Relaxed structures: MoIr5Al4

Films of MoIr5Al4 with (101) faces were cut to different thicknesses. Each has the bulk's composition, and bare surfaces. Indices refer to the conventional cell of the ordered crystal (P4/mmm). On the cubic axes of the simpler crystal in which Al and Mo aren't told apart, (101) is of the type {510}. The in-plane lattice was held at the bulk's, and all atoms relaxed.

MoIr5Al4 (P4/mmm), relaxed in r2SCAN:
{"group": "P4/mmm", "cell": {"a": 2.916, "c": 16.077}, "sites": [["Al", "2g", 0, 0, 0.2116], ["Al", "2g", 0, 0, 0.4039], ["Ir", "1d", 0.5, 0.5, 0.5], ["Ir", "2h", 0.5, 0.5, 0.1159], ["Ir", "2h", 0.5, 0.5, 0.3093], ["Mo", "1a", 0, 0, 0]]}

The (101) surface of MoIr5Al4 (P4/mmm), 5.7 Å film, relaxed in r2SCAN:
20
Lattice="16.3399 0 0 0 2.9157 0 0 0 18.1645" pbc="T T F"
Al 9.061 0 6.313
Al 12.55 0 6.764
Ir 1.776 1.458 7.083
Ir 4.677 1.458 7.436
Ir 10.704 1.458 7.543
Ir 7.558 1.458 7.558
Mo 16.098 0 7.922
Ir 13.798 1.458 8.386
Al 3.068 0 8.637
Al 5.913 0 9.009
Al 8.887 0 9.156
Al 11.732 0 9.528
Ir 1.002 1.458 9.778
Mo 15.042 0 10.243
Ir 4.096 1.458 10.622
Ir 7.241 1.458 10.607
Ir 10.122 1.458 10.728
Ir 13.023 1.458 11.081
Al 2.25 0 11.4
Al 5.739 0 11.852

The (101) surface of MoIr5Al4 (P4/mmm), 5.7 Å film, relaxed in PBEsol:
20
Lattice="16.3788 0 0 0 2.9032 0 0 0 18.1645" pbc="T T F"
Al 9.048 0 6.285
Al 12.584 0 6.734
Ir 1.811 1.452 7.132
Ir 4.684 1.452 7.474
Ir 7.538 1.452 7.545
Ir 10.713 1.452 7.506
Mo 16.164 0 7.929
Ir 13.877 1.452 8.355
Al 3.081 0 8.699
Al 5.931 0 9.047
Al 8.904 0 9.117
Al 11.754 0 9.465
Ir 0.958 1.452 9.809
Mo 15.05 0 10.236
Ir 7.297 1.452 10.619
Ir 4.122 1.452 10.659
Ir 10.151 1.452 10.691
Ir 13.024 1.452 11.033
Al 2.251 0 11.43
Al 5.787 0 11.88

The (101) surface of MoIr5Al4 (P4/mmm), 8.6 Å film, relaxed in r2SCAN:
30
Lattice="16.3399 0 0 0 2.9157 0 0 0 21.0218" pbc="T T F"
Al 9.219 0 6.373
Ir 1.533 1.458 6.864
Al 12.59 0 7.029
Ir 4.695 1.458 7.184
Ir 7.637 1.458 7.527
Ir 10.706 1.458 7.833
Mo 16.031 0 7.971
Al 3.013 0 8.253
Ir 13.79 1.458 8.652
Al 5.894 0 8.761
Al 8.848 0 9.192
Ir 1.191 1.458 9.59
Al 11.845 0 9.706
Ir 4.17 1.458 10.162
Mo 15.313 0 10.511
Ir 7.143 1.458 10.511
Ir 10.116 1.458 10.86
Al 2.441 0 11.316
Ir 13.095 1.458 11.432
Al 5.438 0 11.83
Al 8.392 0 12.261
Ir 0.496 1.458 12.37
Al 11.273 0 12.769
Mo 14.595 0 13.051
Ir 3.58 1.458 13.188
Ir 6.649 1.458 13.494
Ir 9.591 1.458 13.838
Al 1.696 0 13.993
Ir 12.754 1.458 14.158
Al 5.068 0 14.649

The (101) surface of MoIr5Al4 (P4/mmm), 8.6 Å film, relaxed in PBEsol:
30
Lattice="16.3788 0 0 0 2.9032 0 0 0 21.0218" pbc="T T F"
Al 9.236 0 6.366
Ir 1.535 1.452 6.88
Al 12.629 0 7.021
Ir 4.707 1.452 7.188
Ir 7.638 1.452 7.526
Ir 10.73 1.452 7.835
Mo 16.077 0 7.979
Al 3.021 0 8.265
Ir 13.854 1.452 8.661
Al 5.902 0 8.772
Al 8.867 0 9.183
Ir 1.179 1.452 9.605
Al 11.881 0 9.693
Ir 4.172 1.452 10.174
Mo 15.35 0 10.511
Ir 7.16 1.452 10.511
Ir 10.148 1.452 10.848
Al 2.44 0 11.329
Ir 13.141 1.452 11.417
Al 5.453 0 11.839
Al 8.418 0 12.25
Ir 0.466 1.452 12.361
Al 11.299 0 12.757
Mo 14.622 0 13.043
Ir 3.591 1.452 13.187
Ir 6.682 1.452 13.496
Ir 9.613 1.452 13.834
Al 1.691 0 14.001
Ir 12.786 1.452 14.142
Al 5.084 0 14.656

The (101) surface of MoIr5Al4 (P4/mmm), 11.4 Å film, relaxed in r2SCAN:
40
Lattice="16.3399 0 0 0 2.9157 0 0 0 23.8791" pbc="T T F"
Al 9.297 0 6.402
Ir 1.446 1.458 6.836
Al 12.596 0 7.102
Ir 4.667 1.458 7.131
Ir 7.677 1.458 7.507
Ir 10.729 1.458 7.935
Mo 15.969 0 8.002
Al 2.966 0 8.163
Al 5.901 0 8.664
Ir 13.783 1.458 8.72
Al 8.858 0 9.174
Ir 1.175 1.458 9.553
Al 11.916 0 9.818
Ir 4.156 1.458 10.031
Ir 7.119 1.458 10.455
Mo 15.344 0 10.55
Ir 10.086 1.458 10.895
Al 2.44 0 11.241
Ir 13.163 1.458 11.545
Al 5.413 0 11.7
Al 8.36 0 12.179
Ir 0.61 1.458 12.334
Al 11.333 0 12.638
Ir 3.687 1.458 12.985
Mo 14.769 0 13.329
Ir 6.654 1.458 13.424
Ir 9.616 1.458 13.848
Al 1.856 0 14.061
Ir 12.598 1.458 14.326
Al 4.915 0 14.705
Al 7.871 0 15.216
Ir 16.329 1.458 15.159
Al 10.807 0 15.716
Mo 14.144 0 15.877
Ir 3.043 1.458 15.945
Ir 6.095 1.458 16.372
Ir 9.106 1.458 16.749
Al 1.177 0 16.777
Ir 12.326 1.458 17.043
Al 4.476 0 17.477

The (101) surface of MoIr5Al4 (P4/mmm), 11.4 Å film, relaxed in PBEsol:
40
Lattice="16.3788 0 0 0 2.9032 0 0 0 23.8791" pbc="T T F"
Al 9.327 0 6.405
Ir 1.44 1.452 6.852
Al 12.642 0 7.106
Ir 4.68 1.452 7.134
Ir 7.687 1.452 7.512
Mo 16.003 0 8.008
Ir 10.762 1.452 7.951
Al 2.971 0 8.169
Al 5.914 0 8.674
Ir 13.839 1.452 8.751
Al 8.88 0 9.174
Ir 1.156 1.452 9.563
Al 11.948 0 9.823
Ir 4.156 1.452 10.037
Ir 7.134 1.452 10.457
Mo 15.381 0 10.559
Ir 10.111 1.452 10.895
Al 2.439 0 11.244
Ir 13.216 1.452 11.551
Al 5.424 0 11.701
Al 8.382 0 12.178
Ir 0.589 1.452 12.328
Al 11.367 0 12.635
Ir 3.694 1.452 12.984
Mo 14.804 0 13.32
Ir 6.671 1.452 13.422
Ir 9.65 1.452 13.842
Al 1.858 0 14.057
Ir 12.65 1.452 14.316
Al 4.925 0 14.705
Ir 16.346 1.452 15.128
Al 7.892 0 15.205
Al 10.835 0 15.71
Mo 14.182 0 15.871
Ir 3.043 1.452 15.928
Ir 6.118 1.452 16.367
Ir 9.125 1.452 16.745
Al 1.163 0 16.773
Ir 12.365 1.452 17.027
Al 4.479 0 17.474
